Crystal record: Au2As3 (C2/m)

This crystal was derived from Au2P3 (C2/m) by replacing P by As.

Method
r2SCAN: meta-GGA DFT (VASP), gave the structure
HSE06: hybrid DFT (VASP), at the r2SCAN geometry
PBEsol: plane-wave DFT (Quantum ESPRESSO), relaxed for itself
PET-OMat-S: machine-learned potential, relaxed for itself

Computing times, on virtual CPUs of a shared Intel Xeon server
Method | k-points | One run
r2SCAN (VASP) | 5×5×6 | not given
r2SCAN (GPAW) | 5×5×6 | 4.2 min on 8 CPUs
PBEsol (Quantum ESPRESSO) | 5×5×6 | not given
SCAN (VASP) | 5×5×6 | not given
HSE06 (VASP) | 3×3×4 | not given
PET-OMat-S | n/a | under 1 s on 1 CPU
One run is the wall time to compute the 10-atom cell from scratch, at fixed geometry with those k-points, plus any analysis of its bands, orbitals and charges, which differs between methods.

Structure
The crystal is monoclinic (C2/m). Its primitive cell in fractional coordinates:
a, b, c = 8.317, 8.317, 5.029 Å; α, β, γ = 97.35°, 97.35°, 136.46°
As 0.2953 0.2953 0.495
As 0.7047 0.7047 0.505
As 0.5617 0.812 0.1888
As 0.188 0.4383 0.8112
As 0.812 0.5617 0.1888
As 0.4383 0.188 0.8112
Au 0.1141 0.8859 0
Au 0.8859 0.1141 0
Au 0.5 0 0.5
Au 0 0.5 0.5

Properties
Property | r2SCAN | HSE06 | PBEsol | PET-OMat-S
Band gap (eV) | 0.08 | 0.34 | 0.00 | n/a
Formation energy (eV/atom) | −0.062 | n/a | 0.036 | −0.026
Volume per atom (Å³) | 22.49 | n/a | 21.75 | 23.11
Bulk modulus (GPa) | n/a | n/a | n/a | 62

Stability
At 0 K, PET-OMat-S finds no imaginary vibration in a supercell of 80 atoms.